LaScAs2O8 (I-4m2)

This crystal was derived from LaAsO4 (I41/amd) by replacing 50% of the La by Sc in an ordered pattern.

PBE: plane-wave DFT (VASP), gave the structure
HSE06: hybrid DFT (VASP), at the PBE geometry
MACE-MPA-0: machine-learned potential, relaxed for itself
r2SCAN: meta-GGA DFT (VASP), at the PBE geometry

Computing times, on virtual CPUs of a shared server
Method | k-points | One run
PBE (VASP) | 5×5×5 | 3.7 min on 1 CPU
r2SCAN (VASP) | 5×5×5 | 7.2 min on 2 CPUs
HSE06 (VASP) | 3×3×3 | 3.8 min on 12 CPUs
MACE-MPA-0 | n/a | under 1 s on 1 CPU
One run is the wall time to compute the 12-atom cell from scratch, at fixed geometry with those k-points, plus any analysis of its bands, orbitals and charges, which differs between methods.

Property | Method and value
Band gap (eV) | PBE gives 3.33, HSE06 gives 5.17, r2SCAN gives 3.91
Formation energy (eV/atom) | PBE gives −2.246, MACE-MPA-0 gives −2.416
Volume per atom (Å³) | PBE gives 13.81, MACE-MPA-0 gives 13.84
Mean static permittivity | PBE gives 20.7
Bulk modulus (GPa) | PBE gives 111, MACE-MPA-0 gives 111
Harmonic-mean electron mass (m_e) | PBE gives 0.557, r2SCAN gives 0.567
Mean electronic permittivity | PBE gives 3.94
Shear modulus (GPa) | PBE gives 39, MACE-MPA-0 gives 39
Debye temperature from elasticity (K) | PBE gives 406, MACE-MPA-0 gives 403

In PBE the gap is nearly direct; the valence edge is mainly O p; the conduction edge is mainly Sc d, O p and As s.

At 0 K, PBE finds no imaginary vibration at the zone centre. Its PBE energy of mixing from LaAsO4 and ScAsO4 in the I41/amd structure is +63 meV/atom.

The crystal is tetragonal, I-4m2 (No. 119), with a = 7.226 Å, c = 6.346 Å. Its sites are O 8i (0, 0.172, 0.314), 8i (0.311, 0, 0.082); As 2b (0, 0, 1/2), 2d (1/2, 0, 1/4); Sc 2a (0, 0, 0); La 2c (0, 1/2, 1/4). La has 8 O at 2.40 to 2.51 Å; Sc has 8 O at 2.31 to 2.35 Å; As has 4 O at 1.72 to 1.73 Å.